Relaxed structures: Cd2Hg2STe3

In Cd2Hg2STe3, every Cd atom was replaced by Mg, Mn or Zn. Each began in the structure of Cd2Hg2STe3, and the atoms and the lattice relaxed within its symmetry.

Mg2Hg2STe3 (R3m), held on the lattice of Cd2Hg2STe3, relaxed in r2SCAN (VASP):
{"group": "R3m", "cell": {"a": 4.543, "c": 44.307}, "sites": [["Hg", "3a", 0, 0, 0.2555], ["Hg", "3a", 0, 0, 0.747], ["Mg", "3a", 0, 0, 0.5025], ["Mg", "3a", 0, 0, 0.994], ["S", "3a", 0, 0, 0.9387], ["Te", "3a", 0, 0, 0.1909], ["Te", "3a", 0, 0, 0.4386], ["Te", "3a", 0, 0, 0.6829]]}

Mg2Hg2STe3 (R3m), held on the lattice of Cd2Hg2STe3, relaxed in PBEsol (VASP):
{"group": "R3m", "cell": {"a": 4.496, "c": 43.944}, "sites": [["Hg", "3a", 0, 0, 0.2559], ["Hg", "3a", 0, 0, 0.7471], ["Mg", "3a", 0, 0, 0.5024], ["Mg", "3a", 0, 0, 0.9938], ["S", "3a", 0, 0, 0.9381], ["Te", "3a", 0, 0, 0.1913], ["Te", "3a", 0, 0, 0.4383], ["Te", "3a", 0, 0, 0.6832]]}
